Relaxed structures: SrZrO3

Hydrostatic pressure was applied to SrZrO3. The atoms and the lattice relaxed at each pressure.

SrZrO3 (P4mm), unstable to distortion according to a learned potential, relaxed in PBE (VASP):
{"group": "P4mm", "cell": {"a": 4.162, "c": 4.227}, "sites": [["O", "1a", 0, 0, 0.564], ["O", "2c", 0, 0.5, 0.0399], ["Sr", "1b", 0.5, 0.5, 0.631], ["Zr", "1a", 0, 0, 0.0851]]}

SrZrO3 (P4mm), at 3 GPa, relaxed in PBE (VASP):
{"group": "P4mm", "cell": {"a": 4.138, "c": 4.187}, "sites": [["O", "1a", 0, 0, 0.5667], ["O", "2c", 0, 0.5, 0.0433], ["Sr", "1b", 0.5, 0.5, 0.6228], ["Zr", "1a", 0, 0, 0.084]]}

SrZrO3 (P4mm), at 6 GPa, relaxed in PBE (VASP):
{"group": "P4mm", "cell": {"a": 4.115, "c": 4.154}, "sites": [["O", "1a", 0, 0, 0.5686], ["O", "2c", 0, 0.5, 0.0459], ["Sr", "1b", 0.5, 0.5, 0.6162], ["Zr", "1a", 0, 0, 0.0834]]}

SrZrO3 (P4mm), at 9 GPa, relaxed in PBE (VASP):
{"group": "P4mm", "cell": {"a": 4.093, "c": 4.126}, "sites": [["O", "1a", 0, 0, 0.5701], ["O", "2c", 0, 0.5, 0.0477], ["Sr", "1b", 0.5, 0.5, 0.6113], ["Zr", "1a", 0, 0, 0.0832]]}
